Crystal record: MgInZr8Cu2 (I4/mmm)

This crystal was derived from MgZr4Cu (P4/mmm) by replacing 50% of the Mg by In in an ordered pattern.

How was it computed?
Structure relaxed by r2SCAN in our DFT code. Relaxed separately: the hybrid HSE06 (our DFT code), PBEsol (our DFT code) and the machine-learned potential PET-OMat-S.

Computing times, on virtual CPUs of a shared AMD EPYC server
Method | k-points | One run
r2SCAN (our DFT code) | 7×7×7 | 85 s on 1 CPU
PBEsol (our DFT code) | 7×7×7 | 53 s on 1 CPU
r2SCAN-L (VASP) | 7×7×7 | not given
r2SCAN+SOC (our DFT code) | 7×7×7 | 1.8 min on 2 CPUs
HSE06 (our DFT code) | 7×7×7 | 40 s on 16 CPUs
HISS (our DFT code) | 7×7×7 | 42 s on 16 CPUs
PET-OMat-S | n/a | under 1 s on 1 CPU
One run is the wall time to compute the 12-atom cell from scratch, at fixed geometry with those k-points, plus any analysis of its bands, orbitals and charges, which differs between methods.

HSE06 tends to make a metal's bands too wide and its moments too large, so a GGA is often nearer to measurement. The density of states is a broadened average over interpolated bands, and can be 20% or more from the value at the Fermi level itself.

Where are the atoms?
The crystal is tetragonal (I4/mmm). Its primitive cell in POSCAR format:
MgInZr8Cu2
1.0
-3.1725 3.1725 0
-3.1725 -3.1725 0
3.1725 0 12.5255
In Mg Cu Zr
1 1 2 8
Direct
0 0 0
0.5 0.5 0
0.25 0.75 0.5
0.75 0.25 0.5
0.1805 0.1805 0.361
0.6804 0.6804 0.3608
0.3196 0.3196 0.6392
0.8195 0.8195 0.639
0.0917 0.5917 0.1835
0.5917 0.0917 0.1835
0.4083 0.9083 0.8165
0.9083 0.4083 0.8165

What does the calculation predict?
Property | r2SCAN | HSE06 | PBEsol | PET-OMat-S
Formation energy (eV/atom) | −0.156 | −0.148 | −0.149 | −0.136
Volume per atom (Å³) | 21.01 | 21.13 | 20.26 | 21.15
Bulk modulus (GPa) | n/a | n/a | 98 | 81
Density of states within 0.4 eV of E_F (states/eV per atom) | 0.79 | 0.61 | 0.83 | n/a
Shear modulus (GPa) | n/a | n/a | 42 | 35
Debye temperature from elasticity (K) | n/a | n/a | 302 | 280

It has no band gap in r2SCAN, and the states at the Fermi level are mainly Zr d. It has none in HSE06 or HISS either.

What is known of its stability?
At 0 K, r2SCAN finds no imaginary vibration at the zone centre. Its r2SCAN energy of mixing from MgZr4Cu and InZr4Cu in the P4/mmm structure is −19 meV/atom.